Relaxed structures: ScAu5

In ScAu5, every Sc atom was replaced by Ti, Y or Hf. Each began in the structure of ScAu5, and the atoms and the lattice relaxed within its symmetry.

ScAu5 (P-62m), relaxed in rev-vdW-DF2 (VASP):
{"group": "P-62m", "cell": {"a": 5.039, "c": 4.868}, "sites": [["Au", "2c", "1/3", "2/3", 0], ["Au", "3g", 0, 0.3279, 0.5], ["Sc", "1a", 0, 0, 0]]}

ScAu5 (P-62m), relaxed in revTPSS (VASP):
{"group": "P-62m", "cell": {"a": 5.009, "c": 4.809}, "sites": [["Au", "2c", "1/3", "2/3", 0], ["Au", "3g", 0, 0.3303, 0.5], ["Sc", "1a", 0, 0, 0]]}

ScAu5 (P-62m), relaxed in OFR2 (VASP):
{"group": "P-62m", "cell": {"a": 5.007, "c": 4.839}, "sites": [["Au", "2c", "1/3", "2/3", 0], ["Au", "3g", 0, 0.3281, 0.5], ["Sc", "1a", 0, 0, 0]]}

ScAu5 (P-62m), relaxed in HSE06 (our DFT code):
{"group": "P-62m", "cell": {"a": 5.049, "c": 4.872}, "sites": [["Au", "2c", "1/3", "2/3", 0], ["Au", "3g", 0, 0.3285, 0.5], ["Sc", "1a", 0, 0, 0]]}

ScAu5 (P-62m), relaxed in HISS (our DFT code):
{"group": "P-62m", "cell": {"a": 5.046, "c": 4.86}, "sites": [["Au", "2c", "1/3", "2/3", 0], ["Au", "3g", 0, 0.329, 0.5], ["Sc", "1a", 0, 0, 0]]}

ScAu5 (P-62m), relaxed in optB88-vdW (SIESTA):
{"group": "P-62m", "cell": {"a": 5.103, "c": 4.912}, "sites": [["Au", "2c", "1/3", "2/3", 0], ["Au", "3g", 0, 0.3282, 0.5], ["Sc", "1a", 0, 0, 0]]}

TiAu5 (P-62m), relaxed in PBEsol (our DFT code):
{"group": "P-62m", "cell": {"a": 4.917, "c": 4.777}, "sites": [["Au", "2c", "1/3", "2/3", 0], ["Au", "3g", 0, 0.3242, 0.5], ["Ti", "1a", 0, 0, 0]]}

TiAu5 (P-62m), relaxed in revTPSS (VASP):
{"group": "P-62m", "cell": {"a": 4.924, "c": 4.771}, "sites": [["Au", "2c", "1/3", "2/3", 0], ["Au", "3g", 0, 0.3249, 0.5], ["Ti", "1a", 0, 0, 0]]}

TiAu5 (P-62m), relaxed in OFR2 (VASP):
{"group": "P-62m", "cell": {"a": 4.923, "c": 4.803}, "sites": [["Au", "2c", "1/3", "2/3", 0], ["Au", "3g", 0, 0.3236, 0.5], ["Ti", "1a", 0, 0, 0]]}

TiAu5 (P-62m), relaxed in HSE06 (our DFT code):
{"group": "P-62m", "cell": {"a": 4.945, "c": 4.845}, "sites": [["Au", "2c", "1/3", "2/3", 0], ["Au", "3g", 0, 0.324, 0.5], ["Ti", "1a", 0, 0, 0]]}

TiAu5 (P-62m), relaxed in HISS (our DFT code):
{"group": "P-62m", "cell": {"a": 4.934, "c": 4.841}, "sites": [["Au", "2c", "1/3", "2/3", 0], ["Au", "3g", 0, 0.3241, 0.5], ["Ti", "1a", 0, 0, 0]]}

TiAu5 (P-62m), relaxed in optB88-vdW (SIESTA):
{"group": "P-62m", "cell": {"a": 5.029, "c": 4.881}, "sites": [["Au", "2c", "1/3", "2/3", 0], ["Au", "3g", 0, 0.3246, 0.5], ["Ti", "1a", 0, 0, 0]]}

YAu5 (P-62m), relaxed in PBEsol (our DFT code):
{"group": "P-62m", "cell": {"a": 5.091, "c": 4.926}, "sites": [["Au", "2c", "1/3", "2/3", 0], ["Au", "3g", 0, 0.3384, 0.5], ["Y", "1a", 0, 0, 0]]}

YAu5 (P-62m), relaxed in revTPSS (VASP):
{"group": "P-62m", "cell": {"a": 5.107, "c": 4.917}, "sites": [["Au", "2c", "1/3", "2/3", 0], ["Au", "3g", 0, 0.3397, 0.5], ["Y", "1a", 0, 0, 0]]}

YAu5 (P-62m), relaxed in OFR2 (VASP):
{"group": "P-62m", "cell": {"a": 5.098, "c": 4.961}, "sites": [["Au", "2c", "1/3", "2/3", 0], ["Au", "3g", 0, 0.3363, 0.5], ["Y", "1a", 0, 0, 0]]}

YAu5 (P-62m), relaxed in HSE06 (our DFT code):
{"group": "P-62m", "cell": {"a": 5.14, "c": 5.012}, "sites": [["Au", "2c", "1/3", "2/3", 0], ["Au", "3g", 0, 0.3368, 0.5], ["Y", "1a", 0, 0, 0]]}

YAu5 (P-62m), relaxed in HISS (our DFT code):
{"group": "P-62m", "cell": {"a": 5.138, "c": 5.003}, "sites": [["Au", "2c", "1/3", "2/3", 0], ["Au", "3g", 0, 0.3376, 0.5], ["Y", "1a", 0, 0, 0]]}

YAu5 (P-62m), relaxed in optB88-vdW (SIESTA):
{"group": "P-62m", "cell": {"a": 5.194, "c": 5.012}, "sites": [["Au", "2c", "1/3", "2/3", 0], ["Au", "3g", 0, 0.3352, 0.5], ["Y", "1a", 0, 0, 0]]}

HfAu5 (P-62m), relaxed in PBEsol (our DFT code):
{"group": "P-62m", "cell": {"a": 4.98, "c": 4.858}, "sites": [["Au", "2c", "1/3", "2/3", 0], ["Au", "3g", 0, 0.3262, 0.5], ["Hf", "1a", 0, 0, 0]]}

HfAu5 (P-62m), relaxed in rev-vdW-DF2 (VASP):
{"group": "P-62m", "cell": {"a": 5.018, "c": 4.9}, "sites": [["Au", "2c", "1/3", "2/3", 0], ["Au", "3g", 0, 0.3251, 0.5], ["Hf", "1a", 0, 0, 0]]}

HfAu5 (P-62m), relaxed in revTPSS (VASP):
{"group": "P-62m", "cell": {"a": 4.984, "c": 4.844}, "sites": [["Au", "2c", "1/3", "2/3", 0], ["Au", "3g", 0, 0.3267, 0.5], ["Hf", "1a", 0, 0, 0]]}

HfAu5 (P-62m), relaxed in OFR2 (VASP):
{"group": "P-62m", "cell": {"a": 4.981, "c": 4.876}, "sites": [["Au", "2c", "1/3", "2/3", 0], ["Au", "3g", 0, 0.3249, 0.5], ["Hf", "1a", 0, 0, 0]]}

HfAu5 (P-62m), relaxed in HSE06 (our DFT code):
{"group": "P-62m", "cell": {"a": 5.02, "c": 4.915}, "sites": [["Au", "2c", "1/3", "2/3", 0], ["Au", "3g", 0, 0.3261, 0.5], ["Hf", "1a", 0, 0, 0]]}

HfAu5 (P-62m), relaxed in HISS (our DFT code):
{"group": "P-62m", "cell": {"a": 5.012, "c": 4.903}, "sites": [["Au", "2c", "1/3", "2/3", 0], ["Au", "3g", 0, 0.3265, 0.5], ["Hf", "1a", 0, 0, 0]]}

HfAu5 (P-62m), relaxed in optB88-vdW (SIESTA):
{"group": "P-62m", "cell": {"a": 5.079, "c": 4.937}, "sites": [["Au", "2c", "1/3", "2/3", 0], ["Au", "3g", 0, 0.3262, 0.5], ["Hf", "1a", 0, 0, 0]]}

TiAu5 (P-62m), held on the lattice of ScAu5, relaxed in r2SCAN (our DFT code):
{"group": "P-62m", "cell": {"a": 5.037, "c": 4.883}, "sites": [["Au", "2c", "1/3", "2/3", 0], ["Au", "3g", 0, 0.3211, 0.5], ["Ti", "1a", 0, 0, 0]]}

TiAu5 (P-62m), held on the lattice of ScAu5, relaxed in PBEsol (our DFT code):
{"group": "P-62m", "cell": {"a": 4.998, "c": 4.81}, "sites": [["Au", "2c", "1/3", "2/3", 0], ["Au", "3g", 0, 0.3227, 0.5], ["Ti", "1a", 0, 0, 0]]}

TiAu5 (P-62m), held on the lattice of ScAu5, relaxed in revTPSS (VASP):
{"group": "P-62m", "cell": {"a": 5.009, "c": 4.809}, "sites": [["Au", "2c", "1/3", "2/3", 0], ["Au", "3g", 0, 0.3235, 0.5], ["Ti", "1a", 0, 0, 0]]}

TiAu5 (P-62m), held on the lattice of ScAu5, relaxed in OFR2 (VASP):
{"group": "P-62m", "cell": {"a": 5.007, "c": 4.839}, "sites": [["Au", "2c", "1/3", "2/3", 0], ["Au", "3g", 0, 0.3217, 0.5], ["Ti", "1a", 0, 0, 0]]}

TiAu5 (P-62m), held on the lattice of ScAu5, relaxed in HSE06 (our DFT code):
{"group": "P-62m", "cell": {"a": 5.049, "c": 4.872}, "sites": [["Au", "2c", "1/3", "2/3", 0], ["Au", "3g", 0, 0.3216, 0.5], ["Ti", "1a", 0, 0, 0]]}

TiAu5 (P-62m), held on the lattice of ScAu5, relaxed in HISS (our DFT code):
{"group": "P-62m", "cell": {"a": 5.046, "c": 4.86}, "sites": [["Au", "2c", "1/3", "2/3", 0], ["Au", "3g", 0, 0.3215, 0.5], ["Ti", "1a", 0, 0, 0]]}

TiAu5 (P-62m), held on the lattice of ScAu5, relaxed in optB88-vdW (SIESTA):
{"group": "P-62m", "cell": {"a": 5.103, "c": 4.912}, "sites": [["Au", "2c", "1/3", "2/3", 0], ["Au", "3g", 0, 0.3235, 0.5], ["Ti", "1a", 0, 0, 0]]}
